Relaxed structures: MgZn3O4

A uniaxial stress strained MgZn3O4 along [001]. Positive strain is tensile. The atoms and the rest of the lattice relaxed, so that the only stress is the imposed one.

MgZn3O4 (P-43m), relaxed in WC (SIESTA):
{"group": "P-43m", "cell": {"a": 4.573}, "sites": [["Mg", "1b", 0.5, 0.5, 0.5], ["O", "4e", 0.2505, 0.2505, 0.7495], ["Zn", "3d", 0, 0, 0.5]]}

MgZn3O4 (P-43m), -1.5% uniaxial strain along [001], relaxed in r2SCAN (VASP):
{"group": "P-42m", "cell": {"a": 4.589, "c": 4.49}, "sites": [["Mg", "1b", 0.5, 0.5, 0.5], ["O", "4n", 0.2518, 0.2518, 0.7482], ["Zn", "1c", 0, 0, 0.5], ["Zn", "2e", 0, 0.5, 0]]}

MgZn3O4 (P-43m), -1.5% uniaxial strain along [001], relaxed in PBEsol (Quantum ESPRESSO):
{"group": "P-42m", "cell": {"a": 4.582, "c": 4.484}, "sites": [["Mg", "1b", 0.5, 0.5, 0.5], ["O", "4n", 0.2509, 0.2509, 0.7491], ["Zn", "1c", 0, 0, 0.5], ["Zn", "2e", 0, 0.5, 0]]}

MgZn3O4 (P-43m), -1.5% uniaxial strain along [001], relaxed in WC (SIESTA):
{"group": "P-42m", "cell": {"a": 4.602, "c": 4.504}, "sites": [["Mg", "1b", 0.5, 0.5, 0.5], ["O", "4n", 0.2505, 0.2505, 0.7495], ["Zn", "1c", 0, 0, 0.5], ["Zn", "2e", 0, 0.5, 0]]}

MgZn3O4 (P-43m), -3% uniaxial strain along [001], relaxed in r2SCAN (VASP):
{"group": "P-42m", "cell": {"a": 4.618, "c": 4.422}, "sites": [["Mg", "1b", 0.5, 0.5, 0.5], ["O", "4n", 0.2518, 0.2518, 0.7482], ["Zn", "1c", 0, 0, 0.5], ["Zn", "2e", 0, 0.5, 0]]}

MgZn3O4 (P-43m), -3% uniaxial strain along [001], relaxed in PBEsol (Quantum ESPRESSO):
{"group": "P-42m", "cell": {"a": 4.613, "c": 4.416}, "sites": [["Mg", "1b", 0.5, 0.5, 0.5], ["O", "4n", 0.2509, 0.2509, 0.7491], ["Zn", "1c", 0, 0, 0.5], ["Zn", "2e", 0, 0.5, 0]]}

MgZn3O4 (P-43m), -3% uniaxial strain along [001], relaxed in WC (SIESTA):
{"group": "P-42m", "cell": {"a": 4.634, "c": 4.435}, "sites": [["Mg", "1b", 0.5, 0.5, 0.5], ["O", "4n", 0.2505, 0.2505, 0.7495], ["Zn", "1c", 0, 0, 0.5], ["Zn", "2e", 0, 0.5, 0]]}

MgZn3O4 (P-43m), -4.5% uniaxial strain along [001], relaxed in r2SCAN (VASP):
{"group": "P-42m", "cell": {"a": 4.648, "c": 4.354}, "sites": [["Mg", "1b", 0.5, 0.5, 0.5], ["O", "4n", 0.2518, 0.2518, 0.7481], ["Zn", "1c", 0, 0, 0.5], ["Zn", "2e", 0, 0.5, 0]]}

MgZn3O4 (P-43m), -4.5% uniaxial strain along [001], relaxed in PBEsol (Quantum ESPRESSO):
{"group": "P-42m", "cell": {"a": 4.643, "c": 4.348}, "sites": [["Mg", "1b", 0.5, 0.5, 0.5], ["O", "4n", 0.2509, 0.2509, 0.749], ["Zn", "1c", 0, 0, 0.5], ["Zn", "2e", 0, 0.5, 0]]}

MgZn3O4 (P-43m), -4.5% uniaxial strain along [001], relaxed in WC (SIESTA):
{"group": "P-42m", "cell": {"a": 4.664, "c": 4.367}, "sites": [["Mg", "1b", 0.5, 0.5, 0.5], ["O", "4n", 0.2505, 0.2505, 0.7495], ["Zn", "1c", 0, 0, 0.5], ["Zn", "2e", 0, 0.5, 0]]}

MgZn3O4 (P-43m), -4.5% uniaxial strain along [001], other dimensions held, relaxed in r2SCAN (VASP):
{"group": "P-42m", "cell": {"a": 4.559, "c": 4.354}, "sites": [["Mg", "1b", 0.5, 0.5, 0.5], ["O", "4n", 0.2521, 0.2521, 0.7479], ["Zn", "1c", 0, 0, 0.5], ["Zn", "2e", 0, 0.5, 0]]}

MgZn3O4 (P-43m), -4.5% uniaxial strain along [001], other dimensions held, relaxed in PBEsol (Quantum ESPRESSO):
{"group": "P-42m", "cell": {"a": 4.553, "c": 4.348}, "sites": [["Mg", "1b", 0.5, 0.5, 0.5], ["O", "4n", 0.2512, 0.2512, 0.7487], ["Zn", "1c", 0, 0, 0.5], ["Zn", "2e", 0, 0.5, 0]]}

MgZn3O4 (P-43m), -4.5% uniaxial strain along [001], other dimensions held, relaxed in WC (SIESTA):
{"group": "P-42m", "cell": {"a": 4.573, "c": 4.367}, "sites": [["Mg", "1b", 0.5, 0.5, 0.5], ["O", "4n", 0.2509, 0.2509, 0.7491], ["Zn", "1c", 0, 0, 0.5], ["Zn", "2e", 0, 0.5, 0]]}
